Relaxed structures: W3NbSe2Te6

Sheets with different numbers of (001) layers were taken from layered W3NbSe2Te6, stacked as in the bulk. Indices refer to the conventional cell of the ordered crystal (Pm). Each sheet stands free in vacuum, and its atoms and in-plane lattice relaxed.

W3NbSe2Te6 (Pm), relaxed in PBE+D3(BJ) (VASP):
{"group": "Pm", "cell": {"a": 6.278, "b": 3.441, "c": 13.251, "beta": 95.16}, "sites": [["Nb", "1a", 0.0617, 0, 0.0084], ["Se", "1a", 0.3026, 0, 0.8596], ["Se", "1b", 0.3542, 0.5, 0.6076], ["Te", "1a", 0.1624, 0, 0.4008], ["Te", "1a", 0.6872, 0, 0.1127], ["Te", "1a", 0.8673, 0, 0.6708], ["Te", "1b", 0.1931, 0.5, 0.1636], ["Te", "1b", 0.6546, 0.5, 0.3561], ["Te", "1b", 0.7828, 0.5, 0.8889], ["W", "1a", 0.5723, 0, 0.5063], ["W", "1b", 0.4174, 0.5, 0.995], ["W", "1b", 0.9445, 0.5, 0.5209]]}

A sheet of W3NbSe2Te6 (Pm), 1 layer, relaxed in PBE+D3(BJ) (VASP):
12
Lattice="3.4046 0 0 0 6.2585 0 0 0 23.6231" pbc="T T F"
Te 1.702 1.012 6.433
Te 0 4.13 7.03
Nb 0 0.338 8.508
W 1.702 2.595 8.672
Te 1.702 4.995 10.105
Se 0 2.036 10.467
Te 0 5.868 13.019
Se 1.702 2.7 13.839
W 1.702 0.257 15.018
W 0 4.19 15.178
Te 0 1.777 16.653
Te 1.702 4.859 17.176

A sheet of W3NbSe2Te6 (Pm), 2 layers, relaxed in PBE+D3(BJ) (VASP):
24
Lattice="3.4193 0 0 0 6.268 0 0 0 36.7684" pbc="T T F"
Te 1.71 0.972 6.365
Te 0 4.096 6.969
Nb 0 0.301 8.435
W 1.71 2.557 8.602
Te 1.71 4.963 10.021
Se 0 2.002 10.394
Te 0 5.827 12.92
Se 1.71 2.684 13.756
W 1.71 0.223 14.906
W 0 4.173 15.097
Te 0 1.732 16.504
Te 1.71 4.87 17.085
Te 1.71 2.237 19.685
Te 0 5.388 20.343
Nb 0 1.585 21.741
W 1.71 3.838 21.915
Te 1.71 6.247 23.336
Se 0 3.275 23.706
Te 0 0.821 26.239
Se 1.71 3.919 27.056
W 1.71 1.471 28.23
W 0 5.409 28.392
Te 0 2.991 29.861
Te 1.71 6.079 30.384
